Computed properties of VTaSi4 (Amm2)

This crystal was modelled from TiTaSi4 (Amm2; itself made from TiSi2 by substitution) by replacing Ti by V.

VASP relaxed the cell in PBEsol, with PBE PAW potentials (Si, V_sv, Ta_pv), a 500 eV cutoff, Gaussian smearing of 0.1 eV. A copy was also relaxed with the machine-learned potential SevenNet-l3i5.

Computing times, on virtual CPUs of a shared server
Method | k-points | One run
PBEsol (VASP) | 11×11×11 | 2.8 min on 2 CPUs
SevenNet-l3i5 | n/a | under 1 s on 1 CPU
One run is the wall time to compute the 6-atom cell from scratch, at fixed geometry with those k-points, plus any analysis of its bands, orbitals and charges, which differs between methods.

The density of states is a broadened average over interpolated bands, and can be 20% or more from the value at the Fermi level itself.

The crystal is orthorhombic (Amm2). Its primitive cell in POSCAR format:
VTaSi4
1.0
-3.4688 0 0
0 3.5471 0
1.7344 0 -6.7209
Si V Ta
4 1 1
Direct
0.4483 0.5 0.8965
0.569 0 0.1381
0.7443 0.5 0.4886
0.2411 0 0.4821
0.1066 0.5 0.2133
0.8907 0 0.7814

At 0 K, SevenNet-l3i5 finds it unstable against strain.

Property | PBEsol | SevenNet-l3i5
Formation energy (eV/atom) | −0.371 | −0.400
Volume per atom (Å³) | 13.78 | 13.99
Density of states at E_F (states/eV per atom) | 0.56 | n/a

It has no band gap in PBEsol.